Trigonal Pt4NiAl5 from first principles

This crystal was modelled from Pt4NiSi5 (P3m1; itself made from Pt2Si3 by substitution) by replacing Si by Al.

Method
VASP relaxed the cell in PBE, with PBE PAW potentials (Al, Ni, Pt), a 500 eV cutoff, Gaussian smearing of 0.1 eV. A copy was also relaxed with the machine-learned potential SevenNet-l3i5.

Computing times, on virtual CPUs of a shared server
Method | k-points | One run
PBE (VASP) | 9×9×3 | 3.3 min on 1 CPU
SevenNet-l3i5 | n/a | under 1 s on 1 CPU
One run is the wall time to compute the 10-atom cell from scratch, at fixed geometry with those k-points, plus any analysis of its bands, orbitals and charges, which differs between methods.

A machine-learned potential finds that this structure, once disturbed, distorts and gains at least 92 meV per atom. The density of states is a broadened average over interpolated bands, and can be 20% or more from the value at the Fermi level itself. The properties listed below are for a state with no moment on Ni.

Structure
The crystal is trigonal (P3m1). Its primitive cell in extended XYZ format, in Å:
10
Lattice="1.9557 -3.3873 0 1.9557 3.3873 0 0 0 12.8198" pbc="T T T"
Al 1.956 1.129 7.195
Al 0 0 5.618
Al 1.956 1.129 12.158
Al 1.956 -1.129 3.025
Al 1.956 -1.129 9.679
Ni 0 0 0.715
Pt 1.956 1.129 4.606
Pt 0 0 11.017
Pt 0 0 8.226
Pt 1.956 1.129 1.861

Stability
At 0 K, SevenNet-l3i5 finds it unstable, with imaginary vibration in a supercell of 40 atoms (down to 52i cm⁻¹).

Properties
Method | Formation energy (eV/atom) | Volume per atom (Å³) | Bulk modulus (GPa) | Density of states at E_F (states/eV per atom)
PBE | −0.706 | 16.98 | n/a | 0.41
SevenNet-l3i5 | −0.741 | 16.89 | 136 | n/a

It has no band gap in PBE, and the states at the Fermi level are mainly Pt d and Ni d.